Relaxed structures: Sr3Cu2Zn2Sb4

In Sr3Cu2Zn2Sb4, every Cu atom was replaced by Li or Ag. Each began in the structure of Sr3Cu2Zn2Sb4, and the atoms and the lattice relaxed within its symmetry.

Sr3Cu2Zn2Sb4 (P-3m1), relaxed in SOGGA (VASP):
{"group": "P-3m1", "cell": {"a": 4.466, "c": 16.221}, "sites": [["Cu", "2d", "1/3", "2/3", 0.1359], ["Sb", "2d", "1/3", "2/3", 0.3929], ["Sb", "2d", "1/3", "2/3", 0.8665], ["Sr", "1a", 0, 0, 0], ["Sr", "2c", 0, 0, 0.2678], ["Zn", "2d", "1/3", "2/3", 0.5631]]}

Sr3Cu2Zn2Sb4 (P-3m1), relaxed in LDA (SIESTA):
{"group": "P-3m1", "cell": {"a": 4.455, "c": 15.95}, "sites": [["Cu", "2d", "1/3", "2/3", 0.1366], ["Sb", "2d", "1/3", "2/3", 0.3909], ["Sb", "2d", "1/3", "2/3", 0.8669], ["Sr", "1a", 0, 0, 0], ["Sr", "2c", 0, 0, 0.2669], ["Zn", "2d", "1/3", "2/3", 0.5626]]}

Sr3Li2Zn2Sb4 (P-3m1), relaxed in SOGGA (VASP):
{"group": "P-3m1", "cell": {"a": 4.619, "c": 15.801}, "sites": [["Li", "2d", "1/3", "2/3", 0.1348], ["Sb", "2d", "1/3", "2/3", 0.3929], ["Sb", "2d", "1/3", "2/3", 0.8664], ["Sr", "1a", 0, 0, 0], ["Sr", "2c", 0, 0, 0.2681], ["Zn", "2d", "1/3", "2/3", 0.5671]]}

Sr3Li2Zn2Sb4 (P-3m1), relaxed in r2SCAN (GPAW):
{"group": "P-3m1", "cell": {"a": 4.659, "c": 16.207}, "sites": [["Li", "2d", "1/3", "2/3", 0.1346], ["Sb", "2d", "1/3", "2/3", 0.394], ["Sb", "2d", "1/3", "2/3", 0.8662], ["Sr", "1a", 0, 0, 0], ["Sr", "2c", 0, 0, 0.2682], ["Zn", "2d", "1/3", "2/3", 0.565]]}

Sr3Ag2Zn2Sb4 (P-3m1), relaxed in PBEsol (VASP):
{"group": "P-3m1", "cell": {"a": 4.648, "c": 16.006}, "sites": [["Ag", "2d", "1/3", "2/3", 0.1395], ["Sb", "2d", "1/3", "2/3", 0.3943], ["Sb", "2d", "1/3", "2/3", 0.8664], ["Sr", "1a", 0, 0, 0], ["Sr", "2c", 0, 0, 0.2706], ["Zn", "2d", "1/3", "2/3", 0.5663]]}

Sr3Ag2Zn2Sb4 (P-3m1), relaxed in SOGGA (VASP):
{"group": "P-3m1", "cell": {"a": 4.634, "c": 15.888}, "sites": [["Ag", "2d", "1/3", "2/3", 0.1395], ["Sb", "2d", "1/3", "2/3", 0.3942], ["Sb", "2d", "1/3", "2/3", 0.8664], ["Sr", "1a", 0, 0, 0], ["Sr", "2c", 0, 0, 0.2705], ["Zn", "2d", "1/3", "2/3", 0.5668]]}

Sr3Ag2Zn2Sb4 (P-3m1), relaxed in LDA (SIESTA):
{"group": "P-3m1", "cell": {"a": 4.631, "c": 15.624}, "sites": [["Ag", "2d", "1/3", "2/3", 0.1417], ["Sb", "2d", "1/3", "2/3", 0.3929], ["Sb", "2d", "1/3", "2/3", 0.8673], ["Sr", "1a", 0, 0, 0], ["Sr", "2c", 0, 0, 0.2702], ["Zn", "2d", "1/3", "2/3", 0.5676]]}
